Relaxed structures: VPt12Zn3

The amount of Ni in VPt12Zn3 was varied, by putting it in place of one Pt atom (site 2 of 5) in cells of 32 and 16 atoms. In each cell the atoms and the lattice relaxed.

VPt12Zn3 (P4/mmm), relaxed in PBEsol (VASP):
{"group": "P4/mmm", "cell": {"a": 3.87, "c": 15.473}, "sites": [["Pt", "1c", 0.5, 0.5, 0], ["Pt", "1d", 0.5, 0.5, 0.5], ["Pt", "2h", 0.5, 0.5, 0.2483], ["Pt", "4i", 0, 0.5, 0.1213], ["Pt", "4i", 0, 0.5, 0.3747], ["V", "1a", 0, 0, 0], ["Zn", "1b", 0, 0, 0.5], ["Zn", "2g", 0, 0, 0.252]]}

VPt12Zn3 (P4/mmm), relaxed in N12 (VASP):
{"group": "P4/mmm", "cell": {"a": 3.879, "c": 15.51}, "sites": [["Pt", "1c", 0.5, 0.5, 0], ["Pt", "1d", 0.5, 0.5, 0.5], ["Pt", "2h", 0.5, 0.5, 0.2482], ["Pt", "4i", 0, 0.5, 0.1211], ["Pt", "4i", 0, 0.5, 0.3746], ["V", "1a", 0, 0, 0], ["Zn", "1b", 0, 0, 0.5], ["Zn", "2g", 0, 0, 0.2518]]}

Ni substituting for Pt (site 2 of 5) in VPt12Zn3 (P4/mmm), 4.17% Ni, relaxed in r2SCAN (VASP):
{"group": "I4/mmm", "cell": {"a": 5.511, "c": 30.837}, "sites": [["Ni", "2b", 0, 0, 0.5], ["Pt", "2a", 0, 0, 0], ["Pt", "4e", 0, 0, 0.1248], ["Pt", "4e", 0, 0, 0.2502], ["Pt", "4e", 0, 0, 0.3751], ["Pt", "16m", 0.247, 0.247, 0.4393], ["Pt", "16m", 0.2498, 0.2498, 0.1889], ["V", "4d", 0, 0.5, 0.25], ["Zn", "4c", 0, 0.5, 0], ["Zn", "8g", 0, 0.5, 0.1227]]}

Ni substituting for Pt (site 2 of 5) in VPt12Zn3 (P4/mmm), 4.17% Ni, relaxed in PBEsol (VASP):
{"group": "I4/mmm", "cell": {"a": 5.474, "c": 30.661}, "sites": [["Ni", "2b", 0, 0, 0.5], ["Pt", "2a", 0, 0, 0], ["Pt", "4e", 0, 0, 0.1248], ["Pt", "4e", 0, 0, 0.2502], ["Pt", "4e", 0, 0, 0.375], ["Pt", "16m", 0.2471, 0.2471, 0.4392], ["Pt", "16m", 0.2498, 0.2498, 0.1888], ["V", "4d", 0, 0.5, 0.25], ["Zn", "4c", 0, 0.5, 0], ["Zn", "8g", 0, 0.5, 0.1227]]}

Ni substituting for Pt (site 2 of 5) in VPt12Zn3 (P4/mmm), 4.17% Ni, relaxed in N12 (VASP):
{"group": "I4/mmm", "cell": {"a": 5.488, "c": 30.734}, "sites": [["Ni", "2b", 0, 0, 0.5], ["Pt", "2a", 0, 0, 0], ["Pt", "4e", 0, 0, 0.1248], ["Pt", "4e", 0, 0, 0.2502], ["Pt", "4e", 0, 0, 0.375], ["Pt", "16m", 0.247, 0.247, 0.4392], ["Pt", "16m", 0.2498, 0.2498, 0.1889], ["V", "4d", 0, 0.5, 0.25], ["Zn", "4c", 0, 0.5, 0], ["Zn", "8g", 0, 0.5, 0.1229]]}

Ni substituting for Pt (site 2 of 5) in VPt12Zn3 (P4/mmm), 8.33% Ni, relaxed in r2SCAN (VASP):
{"group": "P4/mmm", "cell": {"a": 3.894, "c": 15.259}, "sites": [["Ni", "1d", 0.5, 0.5, 0.5], ["Pt", "1c", 0.5, 0.5, 0], ["Pt", "2h", 0.5, 0.5, 0.253], ["Pt", "4i", 0, 0.5, 0.1236], ["Pt", "4i", 0, 0.5, 0.383], ["V", "1a", 0, 0, 0], ["Zn", "1b", 0, 0, 0.5], ["Zn", "2g", 0, 0, 0.2575]]}

Ni substituting for Pt (site 2 of 5) in VPt12Zn3 (P4/mmm), 8.33% Ni, relaxed in PBEsol (VASP):
{"group": "P4/mmm", "cell": {"a": 3.869, "c": 15.173}, "sites": [["Ni", "1d", 0.5, 0.5, 0.5], ["Pt", "1c", 0.5, 0.5, 0], ["Pt", "2h", 0.5, 0.5, 0.2529], ["Pt", "4i", 0, 0.5, 0.1236], ["Pt", "4i", 0, 0.5, 0.3826], ["V", "1a", 0, 0, 0], ["Zn", "1b", 0, 0, 0.5], ["Zn", "2g", 0, 0, 0.2572]]}

Ni substituting for Pt (site 2 of 5) in VPt12Zn3 (P4/mmm), 8.33% Ni, relaxed in N12 (VASP):
{"group": "P4/mmm", "cell": {"a": 3.881, "c": 15.186}, "sites": [["Ni", "1d", 0.5, 0.5, 0.5], ["Pt", "1c", 0.5, 0.5, 0], ["Pt", "2h", 0.5, 0.5, 0.2529], ["Pt", "4i", 0, 0.5, 0.1235], ["Pt", "4i", 0, 0.5, 0.3829], ["V", "1a", 0, 0, 0], ["Zn", "1b", 0, 0, 0.5], ["Zn", "2g", 0, 0, 0.257]]}
